Relaxed structures: TiCoNiSi3

In strained TiCoNiSi3, one Ti atom in 4 was replaced by Sc, V or Mo. All runs used one cell of 24 atoms, in which the atoms and the lattice normal to the strained plane relaxed.

TiCoNiSi3 (R3m), under -1% of biaxial strain in the (0001) plane (on the ordered crystal's own axes), relaxed in PBE (VASP):
{"group": "R3m", "cell": {"a": 3.802, "c": 19.714}, "sites": [["Co", "3a", 0, 0, 0.5033], ["Ni", "3a", 0, 0, 0.9975], ["Si", "3a", 0, 0, 0.3766], ["Si", "3a", 0, 0, 0.6192], ["Si", "3a", 0, 0, 0.8765], ["Ti", "3a", 0, 0, 0.1269]]}

Sc substituting for Ti in TiCoNiSi3 (R3m), under -1% of biaxial strain in the (0001) plane (on the ordered crystal's own axes), 1 in 4, relaxed in PBE (VASP):
{"group": "R3m", "cell": {"a": 7.605, "c": 19.907}, "sites": [["Co", "3a", 0, 0, 0.9993], ["Co", "9b", 0.1703, 0.3407, 0.3272], ["Ni", "3a", 0, 0, 0.5046], ["Ni", "9b", 0.0013, 0.5006, 0.5029], ["Sc", "3a", 0, 0, 0.3746], ["Si", "3a", 0, 0, 0.124], ["Si", "3a", 0, 0, 0.6223], ["Si", "3a", 0, 0, 0.8829], ["Si", "9b", 0.002, 0.501, 0.8796], ["Si", "9b", 0.0042, 0.5021, 0.6224], ["Si", "9b", 0.1693, 0.3385, 0.4585], ["Ti", "9b", 0.0011, 0.5005, 0.3735]]}

V substituting for Ti in TiCoNiSi3 (R3m), under -1% of biaxial strain in the (0001) plane (on the ordered crystal's own axes), 1 in 4, relaxed in PBE (VASP):
{"group": "R3m", "cell": {"a": 7.605, "c": 19.562}, "sites": [["Co", "3a", 0, 0, 0.9968], ["Co", "9b", 0.0057, 0.5028, 0.9978], ["Ni", "3a", 0, 0, 0.5013], ["Ni", "9b", 0.1669, 0.3337, 0.8356], ["Si", "3a", 0, 0, 0.1232], ["Si", "3a", 0, 0, 0.6246], ["Si", "3a", 0, 0, 0.8802], ["Si", "9b", 0.0034, 0.5017, 0.123], ["Si", "9b", 0.1669, 0.3339, 0.2137], ["Si", "9b", 0.1672, 0.3345, 0.9574], ["Ti", "9b", 0.0004, 0.5002, 0.3729], ["V", "3a", 0, 0, 0.3722]]}

Mo substituting for Ti in TiCoNiSi3 (R3m), under -1% of biaxial strain in the (0001) plane (on the ordered crystal's own axes), 1 in 4, relaxed in PBE (VASP):
{"group": "R3m", "cell": {"a": 7.605, "c": 19.632}, "sites": [["Co", "3a", 0, 0, 0.998], ["Co", "9b", 0.0028, 0.5014, 0.997], ["Mo", "3a", 0, 0, 0.3731], ["Ni", "3a", 0, 0, 0.5015], ["Ni", "9b", 0.1669, 0.3337, 0.8358], ["Si", "3a", 0, 0, 0.123], ["Si", "3a", 0, 0, 0.624], ["Si", "3a", 0, 0, 0.8809], ["Si", "9b", 0.0003, 0.5002, 0.124], ["Si", "9b", 0.0016, 0.5008, 0.6238], ["Si", "9b", 0.1669, 0.3338, 0.2133], ["Ti", "9b", 0.0009, 0.5004, 0.3726]]}
